Relaxed structures: GdPdSn2

In GdPdSn2, every Gd atom was replaced by Sc, Y, La or Lu. Each began in the structure of GdPdSn2, and the atoms and the lattice relaxed within its symmetry.

GdPdSn2 (P4/nmm), spin-polarized, relaxed in PBEsol (VASP):
{"group": "P4/nmm", "origin": 2, "cell": {"a": 4.411, "c": 9.275}, "sites": [["Gd", "2c", 0.25, 0.25, 0.7668], ["Pd", "2a", 0.25, 0.75, 0], ["Sn", "2b", 0.25, 0.75, 0.5], ["Sn", "2c", 0.25, 0.25, 0.1753]]}

GdPdSn2 (P4/nmm), spin-polarized, relaxed in r2SCAN (VASP):
{"group": "P4/nmm", "origin": 2, "cell": {"a": 4.446, "c": 9.512}, "sites": [["Gd", "2c", 0.25, 0.25, 0.764], ["Pd", "2a", 0.25, 0.75, 0], ["Sn", "2b", 0.25, 0.75, 0.5], ["Sn", "2c", 0.25, 0.25, 0.1676]]}

ScPdSn2 (P4/nmm), relaxed in r2SCAN (VASP):
{"group": "P4/nmm", "origin": 2, "cell": {"a": 4.32, "c": 9.027}, "sites": [["Pd", "2a", 0.25, 0.75, 0], ["Sc", "2c", 0.25, 0.25, 0.7669], ["Sn", "2b", 0.25, 0.75, 0.5], ["Sn", "2c", 0.25, 0.25, 0.1836]]}

YPdSn2 (P4/nmm), relaxed in r2SCAN (VASP):
{"group": "P4/nmm", "origin": 2, "cell": {"a": 4.431, "c": 9.42}, "sites": [["Pd", "2a", 0.25, 0.75, 0], ["Sn", "2b", 0.25, 0.75, 0.5], ["Sn", "2c", 0.25, 0.25, 0.17], ["Y", "2c", 0.25, 0.25, 0.7645]]}

LaPdSn2 (P4/nmm), relaxed in PBEsol (VASP):
{"group": "P4/nmm", "origin": 2, "cell": {"a": 4.514, "c": 9.715}, "sites": [["La", "2c", 0.25, 0.25, 0.7651], ["Pd", "2a", 0.25, 0.75, 0], ["Sn", "2b", 0.25, 0.75, 0.5], ["Sn", "2c", 0.25, 0.25, 0.159]]}

LaPdSn2 (P4/nmm), relaxed in r2SCAN (VASP):
{"group": "P4/nmm", "origin": 2, "cell": {"a": 4.517, "c": 10.285}, "sites": [["La", "2c", 0.25, 0.25, 0.7581], ["Pd", "2a", 0.25, 0.75, 0], ["Sn", "2b", 0.25, 0.75, 0.5], ["Sn", "2c", 0.25, 0.25, 0.1438]]}

LuPdSn2 (P4/nmm), relaxed in r2SCAN (VASP):
{"group": "P4/nmm", "origin": 2, "cell": {"a": 4.395, "c": 9.187}, "sites": [["Lu", "2c", 0.25, 0.25, 0.768], ["Pd", "2a", 0.25, 0.75, 0], ["Sn", "2b", 0.25, 0.75, 0.5], ["Sn", "2c", 0.25, 0.25, 0.1785]]}

ScPdSn2 (P4/nmm), held on the lattice of GdPdSn2, relaxed in PBEsol (VASP):
{"group": "P4/nmm", "origin": 2, "cell": {"a": 4.411, "c": 9.275}, "sites": [["Pd", "2a", 0.25, 0.75, 0], ["Sc", "2c", 0.25, 0.25, 0.7746], ["Sn", "2b", 0.25, 0.75, 0.5], ["Sn", "2c", 0.25, 0.25, 0.1771]]}

ScPdSn2 (P4/nmm), held on the lattice of GdPdSn2, relaxed in r2SCAN (VASP):
{"group": "P4/nmm", "origin": 2, "cell": {"a": 4.448, "c": 9.504}, "sites": [["Pd", "2a", 0.25, 0.75, 0], ["Sc", "2c", 0.25, 0.25, 0.771], ["Sn", "2b", 0.25, 0.75, 0.5], ["Sn", "2c", 0.25, 0.25, 0.171]]}
